Crystal record: CdCu3O4 (Pm)

CdCu3O4 was built from CdZn3O4 (Pm; itself made from ZnO by substitution) by replacing Zn by Cu.

Structure relaxed by PBEsol in the program VASP. Also run on that structure: r2SCAN (our DFT code). Relaxed separately: the machine-learned potential MACE-MPA-0 and PBE (our DFT code).

Computing times, on virtual CPUs of a shared Intel Xeon (Granite Rapids) server
Method | k-points | One run
PBEsol (VASP) | 7×12×7 | not given
PBE (our DFT code) | 7×12×7 | 2.7 min on 1 CPU
r2SCAN (our DFT code) | 7×12×7 | 3 min on 1 CPU
MACE-MPA-0 | n/a | under 1 s on 1 CPU
One run is the wall time to compute the 8-atom cell from scratch, at fixed geometry with those k-points, plus any analysis of its bands, orbitals and charges, which differs between methods.

The density of states is a broadened average over interpolated bands, and can be 20% or more from the value at the Fermi level itself.

The crystal is monoclinic (Pm). Its primitive cell in POSCAR format:
CdCu3O4
1.0
5.1796 0 -0.358
0 3.3181 0
-0.3802 0 5.5517
O Cu Cd
4 3 1
Direct
0.8562 0 0.274
0.3806 0.5 0.2329
0.9268 0.5 0.8027
0.3445 0 0.6473
0.5299 0 0.3834
0.0063 0.5 0.1617
0.972 0 0.6237
0.505 0.5 0.8742

At 0 K, MACE-MPA-0 finds no imaginary vibration in a supercell of 32 atoms.

Property | Method and value
Formation energy (eV/atom) | PBEsol gives −0.577, PBE gives −0.514
Volume per atom (Å³) | PBEsol gives 11.87, MACE-MPA-0 gives 12.63, PBE gives 12.45
Bulk modulus (GPa) | MACE-MPA-0 gives 68
Density of states at E_F (states/eV per atom) | PBEsol gives 0.62, r2SCAN gives 0.55, PBE gives 0.66

It has no band gap in PBEsol, and the states at the Fermi level are mainly Cu d and O p.